Relaxed structures: VS4

In VS4, every S atom was replaced by O or Te. Each began in the structure of VS4, and the atoms and the lattice relaxed within its symmetry.

VS4 (C2/c), relaxed in rVV10:
{"group": "C2/c", "cell": {"a": 12.902, "b": 10.398, "c": 6.792, "beta": 112.49}, "sites": [["S", "8f", 0.0103, 0.3472, 0.5239], ["S", "8f", 0.0304, 0.1512, 0.5429], ["S", "8f", 0.2261, 0.1964, 0.2553], ["S", "8f", 0.2472, 0.0642, 0.0472], ["V", "8f", 0.1347, 0.2491, 0.8846]]}

VO4 (C2/c), relaxed in r2SCAN+D3(BJ):
{"group": "C2/c", "cell": {"a": 10.851, "b": 8.254, "c": 5.606, "beta": 113.43}, "sites": [["O", "8f", 0.0082, 0.3351, 0.5254], ["O", "8f", 0.0248, 0.1634, 0.5413], ["O", "8f", 0.2318, 0.1834, 0.2416], ["O", "8f", 0.2466, 0.0659, 0.0657], ["V", "8f", 0.1328, 0.2489, 0.8827]]}

VO4 (C2/c), relaxed in rVV10:
{"group": "C2/c", "cell": {"a": 11.062, "b": 8.218, "c": 5.618, "beta": 113.42}, "sites": [["O", "8f", 0.007, 0.3374, 0.521], ["O", "8f", 0.0237, 0.1613, 0.537], ["O", "8f", 0.2332, 0.1831, 0.2465], ["O", "8f", 0.2468, 0.0623, 0.0657], ["V", "8f", 0.1324, 0.2491, 0.8823]]}

VTe4 (C2/c), spin-polarized, relaxed in r2SCAN+D3(BJ):
{"group": "C2/c", "cell": {"a": 14.56, "b": 11.916, "c": 7.58, "beta": 107.5}, "sites": [["Te", "8f", 0.0223, 0.3618, 0.5327], ["Te", "8f", 0.0343, 0.1358, 0.5451], ["Te", "8f", 0.2156, 0.2189, 0.2556], ["Te", "8f", 0.2485, 0.0633, 0.0274], ["V", "8f", 0.1243, 0.2489, 0.8745]]}

VTe4 (C2/c), spin-polarized, relaxed in rVV10:
{"group": "C2/c", "cell": {"a": 14.131, "b": 12.188, "c": 7.335, "beta": 107.63}, "sites": [["Te", "8f", 0.024, 0.3694, 0.5192], ["Te", "8f", 0.0326, 0.1309, 0.5315], ["Te", "8f", 0.2163, 0.2207, 0.2588], ["Te", "8f", 0.2495, 0.0642, 0.018], ["V", "8f", 0.1133, 0.2498, 0.8648]]}
